Relaxed structures: Mg2Pd3Sn

In Mg2Pd3Sn, every Sn atom was replaced by Ga or Sb. Each began in the structure of Mg2Pd3Sn, and the atoms and the lattice relaxed within its symmetry.

Mg2Pd3Sn (P-3m1), relaxed in optB88-vdW (VASP):
{"group": "P-3m1", "cell": {"a": 4.564, "c": 5.556}, "sites": [["Mg", "2d", "1/3", "2/3", 0.1616], ["Pd", "1a", 0, 0, 0], ["Pd", "2d", "1/3", "2/3", 0.6705], ["Sn", "1b", 0, 0, 0.5]]}

Mg2Pd3Sn (P-3m1), relaxed in r2SCAN+SOC (our DFT code):
{"group": "P-3m1", "cell": {"a": 4.536, "c": 5.516}, "sites": [["Mg", "2d", "1/3", "2/3", 0.162], ["Pd", "1a", 0, 0, 0], ["Pd", "2d", "1/3", "2/3", 0.6674], ["Sn", "1b", 0, 0, 0.5]]}

Mg2Pd3Sn (P-3m1), relaxed in r2SCAN-L (VASP):
{"group": "P-3m1", "cell": {"a": 4.558, "c": 5.539}, "sites": [["Mg", "2d", "1/3", "2/3", 0.1642], ["Pd", "1a", 0, 0, 0], ["Pd", "2d", "1/3", "2/3", 0.6701], ["Sn", "1b", 0, 0, 0.5]]}

Mg2Pd3Sn (P-3m1), relaxed in HSE12 (our DFT code):
{"group": "P-3m1", "cell": {"a": 4.558, "c": 5.477}, "sites": [["Mg", "2d", "1/3", "2/3", 0.1643], ["Pd", "1a", 0, 0, 0], ["Pd", "2d", "1/3", "2/3", 0.6681], ["Sn", "1b", 0, 0, 0.5]]}

Mg2Pd3Sn (P-3m1), relaxed in HSE06 (our DFT code):
{"group": "P-3m1", "cell": {"a": 4.561, "c": 5.488}, "sites": [["Mg", "2d", "1/3", "2/3", 0.1637], ["Pd", "1a", 0, 0, 0], ["Pd", "2d", "1/3", "2/3", 0.6679], ["Sn", "1b", 0, 0, 0.5]]}

Mg2Pd3Ga (P-3m1), relaxed in PBEsol (our DFT code):
{"group": "P-3m1", "cell": {"a": 4.4, "c": 5.351}, "sites": [["Ga", "1b", 0, 0, 0.5], ["Mg", "2d", "1/3", "2/3", 0.1647], ["Pd", "1a", 0, 0, 0], ["Pd", "2d", "1/3", "2/3", 0.6574]]}

Mg2Pd3Ga (P-3m1), relaxed in optB88-vdW (VASP):
{"group": "P-3m1", "cell": {"a": 4.451, "c": 5.403}, "sites": [["Ga", "1b", 0, 0, 0.5], ["Mg", "2d", "1/3", "2/3", 0.1654], ["Pd", "1a", 0, 0, 0], ["Pd", "2d", "1/3", "2/3", 0.6599]]}

Mg2Pd3Ga (P-3m1), relaxed in r2SCAN+SOC (our DFT code):
{"group": "P-3m1", "cell": {"a": 4.418, "c": 5.369}, "sites": [["Ga", "1b", 0, 0, 0.5], ["Mg", "2d", "1/3", "2/3", 0.1658], ["Pd", "1a", 0, 0, 0], ["Pd", "2d", "1/3", "2/3", 0.6587]]}

Mg2Pd3Ga (P-3m1), relaxed in r2SCAN-L (VASP):
{"group": "P-3m1", "cell": {"a": 4.44, "c": 5.394}, "sites": [["Ga", "1b", 0, 0, 0.5], ["Mg", "2d", "1/3", "2/3", 0.1661], ["Pd", "1a", 0, 0, 0], ["Pd", "2d", "1/3", "2/3", 0.6595]]}

Mg2Pd3Ga (P-3m1), relaxed in HSE06 (our DFT code):
{"group": "P-3m1", "cell": {"a": 4.428, "c": 5.391}, "sites": [["Ga", "1b", 0, 0, 0.5], ["Mg", "2d", "1/3", "2/3", 0.1668], ["Pd", "1a", 0, 0, 0], ["Pd", "2d", "1/3", "2/3", 0.6604]]}

Mg2Pd3Sb (P-3m1), relaxed in optB88-vdW (VASP):
{"group": "P-3m1", "cell": {"a": 4.58, "c": 5.605}, "sites": [["Mg", "2d", "1/3", "2/3", 0.1612], ["Pd", "1a", 0, 0, 0], ["Pd", "2d", "1/3", "2/3", 0.6751], ["Sb", "1b", 0, 0, 0.5]]}

Mg2Pd3Sb (P-3m1), relaxed in r2SCAN+SOC (our DFT code):
{"group": "P-3m1", "cell": {"a": 4.543, "c": 5.56}, "sites": [["Mg", "2d", "1/3", "2/3", 0.1606], ["Pd", "1a", 0, 0, 0], ["Pd", "2d", "1/3", "2/3", 0.6695], ["Sb", "1b", 0, 0, 0.5]]}

Mg2Pd3Sb (P-3m1), relaxed in r2SCAN-L (VASP):
{"group": "P-3m1", "cell": {"a": 4.566, "c": 5.585}, "sites": [["Mg", "2d", "1/3", "2/3", 0.1633], ["Pd", "1a", 0, 0, 0], ["Pd", "2d", "1/3", "2/3", 0.6734], ["Sb", "1b", 0, 0, 0.5]]}

Mg2Pd3Sb (P-3m1), relaxed in HSE12 (our DFT code):
{"group": "P-3m1", "cell": {"a": 4.566, "c": 5.498}, "sites": [["Mg", "2d", "1/3", "2/3", 0.1635], ["Pd", "1a", 0, 0, 0], ["Pd", "2d", "1/3", "2/3", 0.6675], ["Sb", "1b", 0, 0, 0.5]]}

Mg2Pd3Sb (P-3m1), relaxed in HSE06 (our DFT code):
{"group": "P-3m1", "cell": {"a": 4.566, "c": 5.516}, "sites": [["Mg", "2d", "1/3", "2/3", 0.1624], ["Pd", "1a", 0, 0, 0], ["Pd", "2d", "1/3", "2/3", 0.6675], ["Sb", "1b", 0, 0, 0.5]]}

Mg2Pd3Ga (P-3m1), held on the lattice of Mg2Pd3Sn, relaxed in r2SCAN (our DFT code):
{"group": "P-3m1", "cell": {"a": 4.537, "c": 5.517}, "sites": [["Ga", "1b", 0, 0, 0.5], ["Mg", "2d", "1/3", "2/3", 0.1653], ["Pd", "1a", 0, 0, 0], ["Pd", "2d", "1/3", "2/3", 0.6556]]}

Mg2Pd3Ga (P-3m1), held on the lattice of Mg2Pd3Sn, relaxed in PBEsol (our DFT code):
{"group": "P-3m1", "cell": {"a": 4.513, "c": 5.498}, "sites": [["Ga", "1b", 0, 0, 0.5], ["Mg", "2d", "1/3", "2/3", 0.1641], ["Pd", "1a", 0, 0, 0], ["Pd", "2d", "1/3", "2/3", 0.654]]}

Mg2Pd3Ga (P-3m1), held on the lattice of Mg2Pd3Sn, relaxed in optB88-vdW (VASP):
{"group": "P-3m1", "cell": {"a": 4.564, "c": 5.556}, "sites": [["Ga", "1b", 0, 0, 0.5], ["Mg", "2d", "1/3", "2/3", 0.1649], ["Pd", "1a", 0, 0, 0], ["Pd", "2d", "1/3", "2/3", 0.6574]]}

Mg2Pd3Ga (P-3m1), held on the lattice of Mg2Pd3Sn, relaxed in r2SCAN+SOC (our DFT code):
{"group": "P-3m1", "cell": {"a": 4.536, "c": 5.516}, "sites": [["Ga", "1b", 0, 0, 0.5], ["Mg", "2d", "1/3", "2/3", 0.1653], ["Pd", "1a", 0, 0, 0], ["Pd", "2d", "1/3", "2/3", 0.6555]]}

Mg2Pd3Ga (P-3m1), held on the lattice of Mg2Pd3Sn, relaxed in r2SCAN-L (VASP):
{"group": "P-3m1", "cell": {"a": 4.559, "c": 5.54}, "sites": [["Ga", "1b", 0, 0, 0.5], ["Mg", "2d", "1/3", "2/3", 0.1657], ["Pd", "1a", 0, 0, 0], ["Pd", "2d", "1/3", "2/3", 0.6565]]}

Mg2Pd3Ga (P-3m1), held on the lattice of Mg2Pd3Sn, relaxed in HSE06 (our DFT code):
{"group": "P-3m1", "cell": {"a": 4.561, "c": 5.488}, "sites": [["Ga", "1b", 0, 0, 0.5], ["Mg", "2d", "1/3", "2/3", 0.1666], ["Pd", "1a", 0, 0, 0], ["Pd", "2d", "1/3", "2/3", 0.6587]]}
